Relaxed structures: KCu3Se2

One point defect at a time was put into KCu3Se2: Se vacancy (6-fold site); Se vacancy (4-fold site); K interstitial. The perfect cell has 36 atoms. Its lattice was held, and the atoms relaxed.

KCu3Se2 (C2/m), relaxed in r2SCAN:
{"group": "C2/m", "cell": {"a": 15.171, "b": 3.995, "c": 8.398, "beta": 112.22}, "sites": [["Cu", "4i", 0.0603, 0, 0.4137], ["Cu", "4i", 0.0858, 0.5, 0.6226], ["Cu", "4i", 0.1894, 0.5, 0.4475], ["K", "4i", 0.1357, 0, 0.0477], ["Se", "4i", 0.0223, 0.5, 0.2336], ["Se", "4i", 0.1975, 0, 0.6878]]}

KCu3Se2 (C2/m), relaxed in PBEsol:
{"group": "C2/m", "cell": {"a": 14.987, "b": 3.947, "c": 8.326, "beta": 112.31}, "sites": [["Cu", "4i", 0.0573, 0, 0.4097], ["Cu", "4i", 0.0848, 0.5, 0.6246], ["Cu", "4i", 0.1887, 0.5, 0.4485], ["K", "4i", 0.1376, 0, 0.0499], ["Se", "4i", 0.0222, 0.5, 0.2278], ["Se", "4i", 0.1962, 0, 0.6851]]}

A neutral Se vacancy (6-fold site) in KCu3Se2 (C2/m), 36-atom cell, relaxed in r2SCAN:
35
Lattice="-3.1734 0 7.7751 7.5855 -5.993 -0.0024 7.5855 5.993 -0.0024" pbc="T T T"
K 9.489 -1.998 0.329
K 1.848 -0.08 0.354
K 9.434 2.078 0.351
Se 7.015 3.995 1.923
Se 7.213 -3.893 1.955
Se 7.213 -0.102 1.955
Se 11.133 0.1 2.232
Se 3.547 1.898 2.234
Se 3.508 -1.998 2.523
Cu 4.639 3.995 2.665
Cu 4.991 -4.008 2.78
Cu 4.991 0.013 2.78
Cu -0.224 0.03 3.156
Cu 7.362 1.968 3.154
Cu 8.025 -1.998 3.41
Cu 1.35 -1.998 3.789
Cu 9.276 0.131 3.814
Cu 1.691 1.867 3.816
Cu 3.082 -3.733 4.435
Cu 3.082 -0.263 4.435
Cu 6.467 3.995 4.39
Cu 5.127 -1.998 4.515
Cu 10.226 -1.998 4.543
Cu 12.05 -0.003 4.462
Cu 4.465 2 4.464
Cu 6.922 -3.883 4.566
Cu 6.922 -0.112 4.566
Se 0.859 0.028 5.333
Se 8.445 1.97 5.33
Se 4.986 -4.039 5.908
Se 4.986 0.043 5.908
Se 4.658 3.995 5.892
K 2.563 -1.998 7.455
K 10.115 0.082 7.452
K 2.529 1.915 7.454

A neutral Se vacancy (6-fold site) in KCu3Se2 (C2/m), 36-atom cell, relaxed in PBEsol:
35
Lattice="-3.1464 0 7.7085 7.4933 -5.9205 -0.0137 7.4933 5.9205 -0.0137" pbc="T T T"
K 9.385 -1.974 0.365
K 1.838 -0.04 0.381
K 9.331 2.013 0.367
Se 7.021 3.947 1.695
Se 7.152 -3.861 1.891
Se 7.152 -0.086 1.891
Se 11.042 0.028 2.263
Se 3.548 1.945 2.276
Se 3.55 -1.974 2.469
Cu 4.985 -4.006 2.797
Cu 4.985 0.058 2.797
Cu 4.892 3.947 2.836
Cu -0.54 -0.036 3.101
Cu 6.953 2.009 3.087
Cu 1.308 -1.974 3.415
Cu 7.777 -1.974 3.409
Cu 9.088 0.155 3.649
Cu 1.594 1.819 3.663
Cu 2.994 -3.651 4.336
Cu 10.135 -1.974 4.336
Cu 2.994 -0.296 4.336
Cu 5.167 -1.974 4.466
Cu 11.996 0.022 4.464
Cu 4.502 1.951 4.478
Cu 6.852 -3.915 4.637
Cu 6.852 -0.032 4.637
Cu 6.669 3.947 4.729
Se 0.766 -0.023 5.229
Se 8.26 1.997 5.215
Se 4.58 3.947 5.839
Se 4.847 -3.955 5.889
Se 4.847 0.007 5.889
K 9.916 0.075 7.284
K 2.423 1.898 7.298
K 2.488 -1.974 7.383

A neutral Se vacancy (4-fold site) in KCu3Se2 (C2/m), 36-atom cell, relaxed in r2SCAN:
35
Lattice="-3.1734 0 7.7751 7.5855 -5.993 -0.0024 7.5855 5.993 -0.0024" pbc="T T T"
K 9.513 -1.998 0.317
K 1.822 -0.021 0.342
K 9.407 2.019 0.339
Se 7.091 3.995 1.531
Se 7.156 -3.955 1.994
Se 7.156 -0.04 1.994
Se 11.111 0.021 2.275
Se 3.526 1.976 2.277
Se 3.409 -1.998 2.466
Cu 4.858 -3.959 2.672
Cu 4.858 -0.037 2.672
Cu 4.903 3.995 2.793
Cu -0.506 -0.245 3.118
Cu 7.079 2.242 3.116
Cu 7.62 -1.998 3.374
Cu 1.255 -1.998 3.742
Cu 9.479 -0.13 4.016
Cu 1.893 2.127 4.018
Cu 6.77 -4.119 4.415
Cu 4.997 -1.998 4.446
Cu 2.997 -0.189 4.405
Cu 6.77 0.124 4.415
Cu 12.362 0.076 4.399
Cu 4.777 1.922 4.401
Cu 10.583 2.186 4.403
Cu 6.22 3.995 4.82
Cu 3.649 3.995 4.938
Se 0.744 -0.013 5.241
Se 8.33 2.011 5.238
Se 8.901 -1.998 5.455
Se 4.907 -4.011 5.907
Se 4.907 0.016 5.907
K 2.503 -1.998 7.435
K 10.056 0.206 7.492
K 2.47 1.792 7.494

A neutral Se vacancy (4-fold site) in KCu3Se2 (C2/m), 36-atom cell, relaxed in PBEsol:
35
Lattice="-3.1464 0 7.7085 7.4933 -5.9205 -0.0137 7.4933 5.9205 -0.0137" pbc="T T T"
K 9.405 -1.974 0.333
K 9.353 1.998 0.341
K 1.86 -0.025 0.355
Se 7.069 3.947 1.644
Se 7.132 -3.942 1.803
Se 7.132 -0.005 1.803
Se 3.509 -1.974 2.422
Se 11.046 0.056 2.351
Se 3.553 1.918 2.364
Cu 5.02 -3.934 2.875
Cu 5.02 -0.013 2.875
Cu 5 3.947 2.917
Cu -0.395 -0.053 3.117
Cu 7.098 2.026 3.103
Cu 7.04 -1.973 3.201
Cu 1.353 -1.973 3.472
Cu 8.997 -0.203 3.512
Cu 1.504 2.176 3.525
Cu 2.864 0.036 4.192
Cu 10.358 1.937 4.179
Cu 4.749 -1.974 4.531
Cu 12.375 -0.111 4.524
Cu 4.882 2.084 4.538
Cu 3.199 3.947 4.49
Cu 6.82 -4.016 4.743
Cu 6.82 0.07 4.743
Cu 6.559 3.947 4.821
Se 8.441 -1.973 5.263
Se 0.714 -0.085 5.28
Se 8.207 2.059 5.266
Se 4.722 -4.013 5.862
Se 4.722 0.066 5.862
K 2.464 -1.973 7.343
K 9.899 0.064 7.335
K 2.406 1.91 7.349

A neutral K interstitial in KCu3Se2 (C2/m), 36-atom cell, relaxed in r2SCAN:
37
Lattice="-3.1734 0 7.7751 7.5855 -5.993 -0.0024 7.5855 5.993 -0.0024" pbc="T T T"
K 1.927 -0.007 0.362
K 9.512 2.004 0.359
K 9 -1.998 0.472
K 11.902 -1.998 0.554
Se 7.106 -4.062 1.733
Se 7.106 0.066 1.733
Se 7.149 3.995 1.774
Se 3.546 -1.998 2.425
Se 11.076 0.102 2.528
Se 3.49 1.896 2.53
Cu 5.112 -3.886 2.977
Cu 5.112 -0.11 2.977
Cu 6.99 -1.998 3.165
Cu -0.408 -0.002 3.283
Cu 7.178 2 3.28
Cu 1.399 -1.998 3.405
Cu 8.882 -0.029 3.414
Cu 1.296 2.027 3.416
Cu 5.472 3.995 3.452
Cu 10.56 -1.998 3.862
Cu 2.928 -0.028 4.21
Cu 10.513 2.025 4.208
Cu 4.852 -1.998 4.614
Cu 12.497 0.155 4.559
Cu 4.911 1.843 4.561
Cu 6.891 -3.957 4.864
Cu 6.891 -0.038 4.864
Se 8.516 -1.998 5.211
Cu 7.22 3.995 5.155
Se 0.853 0.064 5.41
Se 8.439 1.933 5.408
Se 4.891 3.995 5.851
Se 4.829 -3.939 6.039
Se 4.829 -0.057 6.039
K 10.355 0.155 7.125
K 2.769 1.843 7.127
K 2.389 -1.998 7.427

A neutral K interstitial in KCu3Se2 (C2/m), 36-atom cell, relaxed in PBEsol:
37
Lattice="-3.1464 0 7.7085 7.4933 -5.9205 -0.0137 7.4933 5.9205 -0.0137" pbc="T T T"
K 1.925 -0.004 0.37
K 9.419 1.978 0.356
K 8.894 -1.973 0.479
K 11.745 -1.974 0.484
Se 7.035 -4.011 1.696
Se 7.035 0.064 1.696
Se 7.066 3.947 1.704
Se 3.518 -1.973 2.407
Se 10.986 0.077 2.496
Se 3.493 1.897 2.51
Cu 5.05 -3.879 2.93
Cu 5.05 -0.068 2.93
Cu 6.918 -1.974 3.099
Cu -0.432 -0.022 3.216
Cu 7.062 1.995 3.202
Cu 5.312 3.947 3.319
Cu 1.373 -1.973 3.382
Cu 8.804 0.028 3.378
Cu 1.31 1.946 3.392
Cu 10.406 -1.973 3.884
Cu 2.908 -0.038 4.192
Cu 10.402 2.012 4.179
Cu 4.788 -1.974 4.558
Cu 12.363 0.123 4.555
Cu 4.869 1.85 4.569
Cu 6.807 -3.916 4.816
Cu 6.807 -0.031 4.816
Cu 7.036 3.947 5.042
Se 8.369 -1.974 5.146
Se 0.822 0.049 5.336
Se 8.315 1.924 5.322
Se 4.781 3.947 5.847
Se 4.763 -3.885 5.997
Se 4.763 -0.062 5.997
K 10.196 0.178 7.038
K 2.703 1.796 7.051
K 2.331 -1.973 7.347
